Zn2InGaAl2O8 (Pm)

This crystal was built from CdInAlO4 (R3m; itself made from InGaZnO4 by substitution) by replacing 50% of the In by Ga in an ordered pattern, then replacing Cd by Zn.

How was it computed?
PBE: plane-wave DFT (VASP), gave the structure
PBE0@PBE: hybrid DFT (GPAW), at the PBE geometry
MACE-MPA-0: machine-learned potential, relaxed for itself

Computing times, on virtual CPUs of a shared server
Method | k-points | One run
PBE (VASP) | 7×4×3 | not given
r2SCAN (VASP) | 7×4×3 | not given
PBE0@PBE (GPAW) | 4×2×2 | 2.5 min on 4 CPUs
MACE-MPA-0 | n/a | under 1 s on 1 CPU
One run is the wall time to compute the 14-atom cell from scratch, at fixed geometry with those k-points, plus any analysis of its bands, orbitals and charges, which differs between methods.

The PBE0@PBE k-mesh misses a band edge, which was reached by a step of 0.10 eV along the PBE bands. A review of the runs doubts the band gap from PBE0@PBE (GPAW), as the step to a band edge, which was taken from another method's bands, may not hold here.

Where are the atoms?
data_Zn2InGaAl2O8
_symmetry_space_group_name_H-M 'Pm'
_symmetry_Int_Tables_number 6
_cell_length_a 5.58
_cell_length_b 3.217
_cell_length_c 8.81
_cell_angle_alpha 90
_cell_angle_beta 101.95
_cell_angle_gamma 90
loop_
_atom_site_label
_atom_site_fract_x
_atom_site_fract_y
_atom_site_fract_z
O1 0.7244 0 0.1083
O2 0.1847 0.5 0.1061
O3 0.2652 0 0.8646
O4 0.8065 0.5 0.8643
O5 0.8764 0 0.6372
O6 0.3845 0.5 0.6501
O7 0.145 0 0.4231
O8 0.6361 0.5 0.4171
Al1 0.2112 0 0.6428
Al2 0.7148 0.5 0.6411
Zn1 0.7843 0 0.3401
Zn2 0.2764 0.5 0.3351
Ga1 0.9947 0 0.9857
In1 0.4957 0.5 0.9845

What is known of its stability?
At 0 K, MACE-MPA-0 finds no imaginary vibration in a supercell of 28 atoms.

What does the calculation predict?
Property | Method and value
Band gap (eV) | PBE gives 1.82, PBE0@PBE gives 4.35
Formation energy (eV/atom) | PBE gives −2.070, MACE-MPA-0 gives −2.220
Volume per atom (Å³) | PBE gives 11.05, MACE-MPA-0 gives 11.06
Bulk modulus (GPa) | MACE-MPA-0 gives 169

In PBE the gap is direct; the valence edge is mainly O p and Zn d.